Crystal record: Sr2CaMgPb2 (P21/c)

Sr2CaMgPb2 was modelled from SrCaPb (Pnma) by making a 2 + 2 superlattice of Ca and Mg (010) planes.

Method
We optimised the atoms and lattice with plane-wave r2SCAN in VASP, keeping the symmetry. We then ran the hybrid HSE06 (VASP) on the result. For comparison we relaxed it with PBEsol (VASP) and the machine-learned potential SevenNet-0.

Computing times, on virtual CPUs of a shared Intel Xeon server
Method | k-points | One run
r2SCAN (VASP) | 3×2×2 | not given
r2SCAN (GPAW) | 3×2×2 | 30 min on 8 CPUs
PBEsol (VASP) | 3×2×2 | not given
HSE06 (VASP) | 2×1×1 | not given
SevenNet-0 | n/a | under 1 s on 1 CPU
One run is the wall time to compute the 24-atom cell from scratch, at fixed geometry with those k-points, plus any analysis of its bands, orbitals and charges, which differs between methods.

Spin-orbit coupling is left out of the properties listed below, though the crystal holds Pb. A review of the runs doubts the band gap from HSE06 (VASP), as the k-mesh, or the interpolation on it, may be too coarse.

Structure
data_Sr2CaMgPb2
_symmetry_space_group_name_H-M 'P21/c'
_symmetry_Int_Tables_number 14
_cell_length_a 10.176
_cell_length_b 9.34
_cell_length_c 8.364
_cell_angle_alpha 90
_cell_angle_beta 90.28
_cell_angle_gamma 90
loop_
_atom_site_label
_atom_site_fract_x
_atom_site_fract_y
_atom_site_fract_z
Mg1 0.6212 0.0612 0.3587
Ca1 0.1266 0.0763 0.3495
Sr1 0.3862 0.1836 0.0181
Sr2 0.8607 0.1884 0.0158
Pb1 0.6209 0.3849 0.2252
Pb2 0.134 0.4017 0.2334

Stability
At 0 K, SevenNet-0 finds no imaginary vibration in a supercell of 48 atoms.

Properties
Property | r2SCAN | HSE06 | PBEsol | SevenNet-0
Band gap (eV) | 0.27 | 0.37 | 0.00 | n/a
Formation energy (eV/atom) | −0.675 | n/a | −0.555 | −0.518
Volume per atom (Å³) | 33.12 | n/a | 32.16 | 34.09
Bulk modulus (GPa) | n/a | n/a | n/a | 29

The r2SCAN gap is so narrow that the bands may be crossed or inverted.